Relaxed structures: AgNCO

In AgNCO, one Ag atom in 6 was replaced by Ti, Fe or Mo. All runs used one cell of 24 atoms, in which the atoms and the lattice relaxed.

Fe substituting for Ag in AgNCO (R-3), 1 in 6, spin-polarized, relaxed in HSE06:
24
Lattice="0.0514 -0.1067 5.6309 8.6253 4.8121 1.8678 0.4317 8.9206 -2.055" pbc="T T T"
C 3.593 8.715 -0.54
O 1.376 5.494 0.107
N 3.966 8.349 0.506
N 1.281 5.979 1.214
C 6.671 11.271 1.401
O 4.355 8.005 1.616
Ag 6.458 6.539 1.733
O 3.095 2.766 1.899
Ag 5.664 3.777 1.915
C 1.197 6.452 2.282
N 6.213 10.892 2.402
N 2.873 2.398 3.066
C 7.829 7.395 3.102
Ag 2.314 7.839 3.488
O 5.76 10.5 3.479
O 4.582 5.337 3.792
Fe 3.707 10.18 3.846
C 2.665 2.057 4.163
N 7.924 7.824 4.184
N 5.059 5.232 4.901
Ag 0.763 2.037 5.341
O 8.024 8.264 5.316
Ag 8.457 10.975 5.777
C 5.527 5.127 5.968

Fe substituting for Ag in AgNCO (R-3), 1 in 6, spin-polarized, relaxed in r2SCAN:
24
Lattice="0.0217 -0.0956 5.5937 8.386 4.5081 1.8158 0.4324 8.3495 -2.037" pbc="T T T"
C 3.492 8.159 -0.506
Ag 0.713 2.047 -0.249
O 1.403 4.942 0.008
N 3.843 7.821 0.567
N 1.281 5.44 1.12
C 6.533 10.54 1.385
Ag 6.306 6.167 1.635
O 4.221 7.508 1.701
Ag 5.493 3.526 1.831
O 2.987 2.74 1.859
C 1.17 5.929 2.186
N 6.102 10.149 2.401
N 2.801 2.371 3.047
C 7.605 6.944 3.104
Ag 2.245 7.296 3.445
O 5.667 9.749 3.495
O 4.31 5.078 3.633
Fe 3.63 9.592 3.846
C 2.622 2.028 4.159
N 7.633 7.331 4.213
N 4.813 4.96 4.741
O 7.658 7.74 5.376
Ag 8.24 10.252 5.671
C 5.311 4.834 5.801
